Magnetic moments of Sr2NiAlO5 (Ima2)

The starting structure is that of Ca2NiAlO5 (Ima2), with Ca replaced by Sr.

VASP relaxed the atoms and the lattice in PBE+U, with PBE PAW potentials (O, Al, Ni_pv, Sr_sv), a 520 eV cutoff, Gaussian smearing of 0.05 eV, U = 6.2 eV on Ni d and 4×4×4 k-points along the computed cell's own vectors. r2SCAN was run once at that geometry, with no U, from the same starting spins. The spins are collinear and spin–orbit coupling is left out, so no moment has an orbital part. An atom's moment is the part within a sphere round it, so the atoms' moments needn't add up to the cell's. In a test, such moments on V to Ni lay typically 0.2 to 0.4 μB from measured ordered moments. In a test, a search of spin orders like the one below ended with antiparallel spins for three in four known antiferromagnets, and with parallel ones for seven in eight ferromagnets.

Computing times, on virtual CPUs of a shared server
Method | k-points | Work | Runs | Total CPU time
PBE+U (VASP) | 4×4×4 | 1 cell of 18 atoms, relaxed | 8 | 4.4 h
r2SCAN (VASP) | 4×4×4 | 1 cell of 18 atoms, fixed geometry | 1 | 49 min
A total includes any relaxation, mostly from another method's geometry, and further runs for band edges, spin states, other properties or references, whose cells and meshes can differ.

In a metal, r2SCAN tends to overstate moments. The PBE+U formation energy is against the pure elements, each relaxed by the same method but with no U on Ni. It includes the fitted corrections of Wang et al. (2021) that the Materials Project uses: −0.687 eV for each O and −2.541 eV for each Ni. In a test on known compounds, such values lay typically 0.05 eV per atom from measured enthalpies, and over 0.18 in one case of ten. It doesn't show whether the crystal is stable against other compounds.

The crystal is orthorhombic (Ima2). Its 18-atom cell in POSCAR format:
Sr2NiAlO5
1.0
0 0 5.3836
0 5.8314 0
-7.6827 2.9157 2.6918
O Al Ni Sr
10 2 2 4
Direct
0.1038 0.586 0.5
0.6038 0.414 0.5
0.335 0.2912 0.2978
0.6329 0.7088 0.7022
0.835 0.911 0.2978
0.1329 0.089 0.7022
0.2624 0.258 0.9778
0.2403 0.742 0.0222
0.7403 0.7358 0.0222
0.7624 0.2642 0.9778
0.7839 0.6716 0.5
0.2839 0.3284 0.5
0.4983 0.5 0
0.9983 0 0
0.8904 0.3616 0.2258
0.6162 0.0874 0.7742
0.1162 0.6384 0.7742
0.3904 0.9126 0.2258

Spin moments in μB, in the same order of atoms:
PBE+U: 0.00 0.00 −0.02 −0.02 −0.02 −0.02 −0.24 −0.24 −0.24 −0.24 0.00 0.00 1.60 1.60 0.00 0.00 0.00 0.00
r2SCAN: 0.00 0.00 0.03 0.03 0.03 0.03 −0.15 −0.15 −0.15 −0.15 0.01 0.01 1.25 1.25 0.00 0.00 0.00 0.00

Net spin moment of the 18-atom cell: PBE+U gives 2.00 μB, r2SCAN gives 2.00 μB
Formation energy: PBE+U gives −2.676 eV/atom
Volume: PBE+U gives 13.40 Å³ per atom

In PBE+U the state given has parallel spins, and no gap or one of under 0.1 eV. Its spins started with sizes of 3 μB on Ni. The crystal was first relaxed from a start with parallel spins, and one other pattern of signs was then tried at that geometry. The first state is the one given. The other had antiparallel spins that cancel, and lay 524 meV per atom of Ni above it. An order that wasn't tried may lie lower. The relaxation kept the symmetry of the atoms and their starting spins. Any distortions of under 0.02 Å were then averaged out.